Crystal record: CoIr3Sb4Se4 (R3)

CoIr3Sb4Se4 was modelled from IrSbTe (P213) by replacing 25% of the Ir by Co in an ordered pattern, then replacing Te by Se.

Method
HSE06: hybrid DFT (our DFT code), gave the structure
r2SCAN: meta-GGA DFT (our DFT code), relaxed for itself
BLYP+U: plane-wave DFT (VASP; U = 5 eV on Co d), relaxed for itself
SevenNet-0: machine-learned potential, relaxed for itself

Computing times, on virtual CPUs of a shared AMD EPYC server
Method | k-points | One run
HSE06 (our DFT code) | 3×3×3 | 69 s on 2 CPUs
r2SCAN (our DFT code) | 4×4×4 | 68 s on 1 CPU
BLYP+U (VASP) | 4×4×4 | not given
r2SCAN+rVV10 (our DFT code) | 4×4×4 | 46 s on 1 CPU
MS-PBEl (VASP) | 4×4×4 | not given
DD-r2SCANH (VASP) | 3×3×3 | not given
SevenNet-0 | n/a | under 1 s on 1 CPU
One run is the wall time to compute the 12-atom cell from scratch, at fixed geometry with those k-points, plus any analysis of its bands, orbitals and charges, which differs between methods. One run of DD-r2SCANH (VASP) leaves out the run for its permittivity. Semilocal runs correct the energies, forces and stresses of HSE06 (our DFT code) for a coarse k-mesh, and a single run's time leaves them out.

The properties listed below are for a state with no moment on Co. Spin-orbit coupling is left out of the properties listed below, though the crystal holds Ir and Sb. The HSE06 k-mesh is coarse, which can put its gap about 0.05 eV off.

Structure
data_CoIr3Sb4Se4
_symmetry_space_group_name_H-M 'R3'
_symmetry_Int_Tables_number 146
_cell_length_a 8.687
_cell_length_b 8.687
_cell_length_c 10.651
_cell_angle_alpha 90
_cell_angle_beta 90
_cell_angle_gamma 120
loop_
_atom_site_label
_atom_site_fract_x
_atom_site_fract_y
_atom_site_fract_z
Sb1 0 0 0.6239
Sb2 0.2456 0.2449 0.1229
Se1 0 0 0.3805
Se2 0.418 0.091 0.2095
Co1 0 0 0.9921
Ir1 0.0043 0.4967 0.0021

Co has 3 Sb at 2.55 and 3 Se at 2.46 Å.

Properties
Property | HSE06 | r2SCAN | BLYP+U | SevenNet-0
Band gap (eV) | 1.60 | 1.00 | 0.74 | n/a
Formation energy (eV/atom) | −0.560 | −0.469 | n/a | −0.423
Volume per atom (Å³) | 19.34 | 19.66 | 21.61 | 20.04
Bulk modulus (GPa) | n/a | n/a | n/a | 114
Harmonic-mean electron mass (m_e) | n/a | 0.418 | 0.478 | n/a
Harmonic-mean hole mass (m_e) | n/a | 0.40 | 0.39 | n/a

In HSE06 the gap is indirect.

Stability
At 0 K, HSE06 finds no imaginary vibration at the zone centre.